Computed properties of ZrTiTa2V4Ge4 (Pmm2)

ZrTiTa2V4Ge4 was modelled from TiTaV2Ge2 (P4mm) by making a 1 + 1 superlattice of Ti and Zr (100) planes.

VASP relaxed the cell in r2SCAN, with PBE PAW potentials (Ti_sv, V_sv, Ge_d, Zr_sv, Ta_pv), a 500 eV cutoff, Gaussian smearing of 0.1 eV. That geometry also served for the hybrid HSE06 (VASP). A copy was also relaxed with PBEsol (GPAW).

Computing times, on virtual CPUs of a shared Intel Xeon server
Method | k-points | One run
r2SCAN (VASP) | 8×4×4 | not given
r2SCAN (GPAW) | 8×4×4 | 4.6 min on 8 CPUs
PBEsol (GPAW) | 8×4×4 | 2.3 min on 6 CPUs
MS2 (GPAW) | 8×4×4 | 5.1 min on 8 CPUs
r2SCAN-L (VASP) | 8×4×4 | not given
HSE06 (VASP) | 8×4×4 | not given
RPA@r2SCAN (VASP) | n/a | not given
One run is the wall time to compute the 12-atom cell from scratch, at fixed geometry with those k-points, plus any analysis of its bands, orbitals and charges, which differs between methods. HSE06 (VASP) takes its exact exchange from every second k-point along each axis. The RPA's time for a cell covers about twenty starts of its program, on the primitive cell and several k-meshes, which count as one run.

HSE06 tends to make a metal's bands too wide and its moments too large, so a GGA is often nearer to measurement. The density of states is a broadened average over interpolated bands, and can be 20% or more from the value at the Fermi level itself.

{"space_group": "Pmm2 (No. 25)", "abc_angstrom": [3.663, 7.109, 7.143], "angles": [90, 90, 90], "sites": [["Zr", "1a", 0, 0, 0.9999], ["Ti", "1b", 0, 0.5, 0.0011], ["V", "2g", 0, 0.2534, 0.6362], ["V", "1c", 0.5, 0, 0.6349], ["V", "1d", 0.5, 0.5, 0.6283], ["Ge", "1a", 0, 0, 0.3828], ["Ge", "1b", 0, 0.5, 0.3727], ["Ge", "2h", 0.5, 0.2604, 0.8921], ["Ta", "2h", 0.5, 0.251, 0.273]]}

Formation energy (eV/atom): r2SCAN gives −0.568, PBEsol gives −0.557
Volume per atom (Å³): r2SCAN gives 15.50, PBEsol gives 15.25
Density of states within 0.4 eV of E_F (states/eV per atom): r2SCAN gives 0.46, HSE06 gives 0.30, PBEsol gives 0.52

It has no band gap in r2SCAN, and the states at the Fermi level are mainly V d and Ta d. It has none in HSE06 either.

At 0 K, the machine-learned potential PET-OMat-S finds no imaginary vibration in a supercell of 24 atoms. The RPA's numerical error is about 5 meV per atom in a crystal with a clear gap and 15 in one without, or at times three times that, so it doesn't resolve smaller differences. In RPA@r2SCAN (VASP), at the r2SCAN geometry, this crystal's formation energy from the elements is −0.553 eV/atom.